Er6CrCoGa (Immm)

The starting structure is that of Gd6Co2Ga (Immm), with Gd replaced by Er, and the Co on one of its sites replaced by Cr.

VASP relaxed the atoms and the lattice in PBE, with PBE PAW potentials (Cr_pv, Co, Ga_d, Er_3), a 520 eV cutoff, Gaussian smearing of 0.1 eV and 4×4×4 k-points along the computed cell's own vectors. The spins are collinear and spin–orbit coupling is left out, so no moment has an orbital part. An atom's moment is the part within a sphere round it, so the atoms' moments needn't add up to the cell's. In a test, a search of spin orders like the one below ended with antiparallel spins for three in four known antiferromagnets, and with parallel ones for seven in eight ferromagnets.

Computing times, on virtual CPUs of a shared Intel Xeon server
Method | k-points | Work | Runs | Total CPU time
PBE (VASP) | 4×4×4 | 1 cell of 18 atoms, relaxed | 6 | 16 h
A total includes any relaxation, mostly from another method's geometry, and further runs for band edges, spin states, other properties or references, whose cells and meshes can differ.

The 4f electrons of Er are frozen in the core, as in Er³⁺, so no computed moment includes theirs. By Hund's rules the free ion has 9 μB, from spin and orbit together, and a crystal's field can lower that. The PBE formation energy is against the pure elements, each relaxed by the same method, and has no fitted corrections. In a test on known compounds, such values lay typically 0.05 eV per atom from measured enthalpies, and over 0.18 in one case of ten. It doesn't show whether the crystal is stable against other compounds.

Property | Method and value
Net spin moment of the 18-atom cell, without the 4f electrons of Er | PBE gives 0.00 μB
Formation energy | PBE gives −0.136 eV/atom
Volume | PBE gives 24.04 Å³ per atom

In PBE the state given has no atom with a moment of 0.1 μB or more, and no gap or one of under 0.1 eV. Its spins started with sizes of 3 μB on Cr and 2.5 μB on Co. The crystal was first relaxed from a start with parallel spins, and two other patterns of signs were then tried at that geometry. The first state is the one given. The nearest other had antiparallel spins that cancel, and lay within 1 meV per atom of Co or Cr of it, above or below. So small a difference leaves the true order open. The relaxation kept the symmetry of the atoms and their starting spins. Any distortions of under 0.02 Å were then averaged out.

The crystal is orthorhombic (Immm). Its 18-atom cell in fractional coordinates:
a, b, c = 8.255, 8.255, 8.255 Å; α, β, γ = 110.76°, 109.55°, 108.11°
Cr 0.1014 0.1014 0
Cr 0.8986 0.8986 0
Co 0.6294 0.5 0.1294
Co 0.3706 0.5 0.8706
Ga 0.5 0 0.5
Ga 0 0.5 0.5
Er 0.1847 0.2281 0.4128
Er 0.8153 0.7719 0.5872
Er 0.8153 0.2281 0.0434
Er 0.1847 0.7719 0.9566
Er 0.5587 0.2623 0.2963
Er 0.966 0.2623 0.7037
Er 0.4413 0.7377 0.7037
Er 0.034 0.7377 0.2963
Er 0.3227 0.5221 0.1994
Er 0.3227 0.1232 0.8006
Er 0.6773 0.8768 0.1994
Er 0.6773 0.4779 0.8006

Spin moments in μB, without the 4f electrons of Er, in the same order of atoms:
PBE: 0.00 0.00 0.00 0.00 0.00 0.00 0.00 0.00 0.00 0.00 0.00 0.00 0.00 0.00 0.00 0.00 0.00 0.00